Relaxed structures: Mo3VSe4Te4

A uniaxial stress strained Mo3VSe4Te4 along [010]. Positive strain is tensile. Indices refer to the conventional cell of the ordered crystal (Pm). The atoms and the rest of the lattice relaxed, so that the only stress is the imposed one.

Mo3VSe4Te4 (Pm), relaxed in rev-vdW-DF2 (VASP):
{"group": "Pm", "cell": {"a": 5.918, "b": 3.423, "c": 13.581, "beta": 92.32}, "sites": [["Mo", "1a", 0.3507, 0, 0.7504], ["Mo", "1a", 0.6652, 0, 0.2485], ["Mo", "1b", 0.8316, 0.5, 0.7514], ["Se", "1a", 0.3079, 0, 0.1374], ["Se", "1a", 0.6656, 0, 0.6284], ["Se", "1a", 0.6859, 0, 0.8728], ["Se", "1b", 0.8418, 0.5, 0.3667], ["Te", "1a", 0.3358, 0, 0.3834], ["Te", "1b", 0.1592, 0.5, 0.6158], ["Te", "1b", 0.1876, 0.5, 0.8864], ["Te", "1b", 0.8166, 0.5, 0.1099], ["V", "1b", 0.1519, 0.5, 0.2488]]}

Mo3VSe4Te4 (Pm), -1.5% uniaxial strain along [010], relaxed in r2SCAN+rVV10 (VASP):
{"group": "Pm", "cell": {"a": 5.96, "b": 3.381, "c": 13.775, "beta": 92.25}, "sites": [["Mo", "1a", 0.3498, 0, 0.7506], ["Mo", "1a", 0.6648, 0, 0.2482], ["Mo", "1b", 0.8297, 0.5, 0.7516], ["Se", "1a", 0.3108, 0, 0.1394], ["Se", "1a", 0.6633, 0, 0.6311], ["Se", "1a", 0.6828, 0, 0.8705], ["Se", "1b", 0.8443, 0.5, 0.3634], ["Te", "1a", 0.338, 0, 0.3813], ["Te", "1b", 0.157, 0.5, 0.6187], ["Te", "1b", 0.184, 0.5, 0.8836], ["Te", "1b", 0.8199, 0.5, 0.1127], ["V", "1b", 0.1558, 0.5, 0.2488]]}

Mo3VSe4Te4 (Pm), -1.5% uniaxial strain along [010], relaxed in rev-vdW-DF2 (VASP):
{"group": "Pm", "cell": {"a": 5.941, "b": 3.371, "c": 13.647, "beta": 92.23}, "sites": [["Mo", "1a", 0.3487, 0, 0.7506], ["Mo", "1a", 0.665, 0, 0.2485], ["Mo", "1b", 0.8293, 0.5, 0.7517], ["Se", "1a", 0.3114, 0, 0.1365], ["Se", "1a", 0.6625, 0, 0.6287], ["Se", "1a", 0.6817, 0, 0.8731], ["Se", "1b", 0.8448, 0.5, 0.3659], ["Te", "1a", 0.3396, 0, 0.384], ["Te", "1b", 0.1559, 0.5, 0.6162], ["Te", "1b", 0.1837, 0.5, 0.8865], ["Te", "1b", 0.8214, 0.5, 0.1102], ["V", "1b", 0.1559, 0.5, 0.2482]]}

Mo3VSe4Te4 (Pm), -3% uniaxial strain along [010], relaxed in r2SCAN+rVV10 (VASP):
{"group": "Pm", "cell": {"a": 5.983, "b": 3.329, "c": 13.834, "beta": 92.19}, "sites": [["Mo", "1a", 0.3481, 0, 0.7508], ["Mo", "1a", 0.663, 0, 0.2482], ["Mo", "1b", 0.8279, 0.5, 0.7519], ["Se", "1a", 0.3132, 0, 0.1381], ["Se", "1a", 0.6606, 0, 0.6315], ["Se", "1a", 0.6794, 0, 0.8709], ["Se", "1b", 0.8468, 0.5, 0.3623], ["Te", "1a", 0.3414, 0, 0.3824], ["Te", "1b", 0.1542, 0.5, 0.619], ["Te", "1b", 0.1808, 0.5, 0.8838], ["Te", "1b", 0.8242, 0.5, 0.1131], ["V", "1b", 0.1602, 0.5, 0.248]]}

Mo3VSe4Te4 (Pm), -3% uniaxial strain along [010], relaxed in rev-vdW-DF2 (VASP):
{"group": "Pm", "cell": {"a": 5.962, "b": 3.319, "c": 13.711, "beta": 92.16}, "sites": [["Mo", "1a", 0.3474, 0, 0.7507], ["Mo", "1a", 0.6643, 0, 0.2486], ["Mo", "1b", 0.828, 0.5, 0.752], ["Se", "1a", 0.3138, 0, 0.1355], ["Se", "1a", 0.6603, 0, 0.629], ["Se", "1a", 0.6786, 0, 0.8733], ["Se", "1b", 0.847, 0.5, 0.3653], ["Te", "1a", 0.3426, 0, 0.3847], ["Te", "1b", 0.1536, 0.5, 0.6164], ["Te", "1b", 0.1807, 0.5, 0.8865], ["Te", "1b", 0.825, 0.5, 0.1103], ["V", "1b", 0.1587, 0.5, 0.2477]]}

Mo3VSe4Te4 (Pm), -4.5% uniaxial strain along [010], relaxed in r2SCAN+rVV10 (VASP):
{"group": "Pm", "cell": {"a": 6.0, "b": 3.278, "c": 13.901, "beta": 92.15}, "sites": [["Mo", "1a", 0.3471, 0, 0.7509], ["Mo", "1a", 0.6631, 0, 0.2484], ["Mo", "1b", 0.827, 0.5, 0.752], ["Se", "1a", 0.3152, 0, 0.1374], ["Se", "1a", 0.6586, 0, 0.6317], ["Se", "1a", 0.6769, 0, 0.871], ["Se", "1b", 0.8487, 0.5, 0.3621], ["Te", "1a", 0.3442, 0, 0.3829], ["Te", "1b", 0.1522, 0.5, 0.6192], ["Te", "1b", 0.1785, 0.5, 0.8839], ["Te", "1b", 0.8272, 0.5, 0.113], ["V", "1b", 0.1613, 0.5, 0.2475]]}

Mo3VSe4Te4 (Pm), -4.5% uniaxial strain along [010], relaxed in rev-vdW-DF2 (VASP):
{"group": "Pm", "cell": {"a": 5.977, "b": 3.268, "c": 13.791, "beta": 92.09}, "sites": [["Mo", "1a", 0.3463, 0, 0.7508], ["Mo", "1a", 0.6644, 0, 0.2487], ["Mo", "1b", 0.827, 0.5, 0.752], ["Se", "1a", 0.3161, 0, 0.1349], ["Se", "1a", 0.6581, 0, 0.6292], ["Se", "1a", 0.6759, 0, 0.8732], ["Se", "1b", 0.8491, 0.5, 0.365], ["Te", "1a", 0.3452, 0, 0.3852], ["Te", "1b", 0.1516, 0.5, 0.6166], ["Te", "1b", 0.178, 0.5, 0.8865], ["Te", "1b", 0.8278, 0.5, 0.1105], ["V", "1b", 0.1603, 0.5, 0.2473]]}

Mo3VSe4Te4 (Pm), -4.5% uniaxial strain along [010], other dimensions held, relaxed in r2SCAN+rVV10 (VASP):
{"group": "Pm", "cell": {"a": 5.936, "b": 3.278, "c": 13.732, "beta": 92.38}, "sites": [["Mo", "1a", 0.3474, 0, 0.7507], ["Mo", "1a", 0.6637, 0, 0.2487], ["Mo", "1b", 0.8286, 0.5, 0.7518], ["Se", "1a", 0.3127, 0, 0.1363], ["Se", "1a", 0.6591, 0, 0.6296], ["Se", "1a", 0.6797, 0, 0.8723], ["Se", "1b", 0.8482, 0.5, 0.3645], ["Te", "1a", 0.3439, 0, 0.3845], ["Te", "1b", 0.1523, 0.5, 0.6169], ["Te", "1b", 0.1815, 0.5, 0.8859], ["Te", "1b", 0.8243, 0.5, 0.1111], ["V", "1b", 0.1587, 0.5, 0.2478]]}

Mo3VSe4Te4 (Pm), -4.5% uniaxial strain along [010], other dimensions held, relaxed in rev-vdW-DF2 (VASP):
{"group": "Pm", "cell": {"a": 5.918, "b": 3.268, "c": 13.583, "beta": 92.3}, "sites": [["Mo", "1a", 0.3468, 0, 0.7506], ["Mo", "1a", 0.6646, 0, 0.2489], ["Mo", "1b", 0.8286, 0.5, 0.7519], ["Se", "1a", 0.3136, 0, 0.1335], ["Se", "1a", 0.6589, 0, 0.6269], ["Se", "1a", 0.6786, 0, 0.875], ["Se", "1b", 0.8484, 0.5, 0.3676], ["Te", "1a", 0.3446, 0, 0.3869], ["Te", "1b", 0.1518, 0.5, 0.6141], ["Te", "1b", 0.1812, 0.5, 0.8888], ["Te", "1b", 0.8248, 0.5, 0.1082], ["V", "1b", 0.1581, 0.5, 0.2476]]}
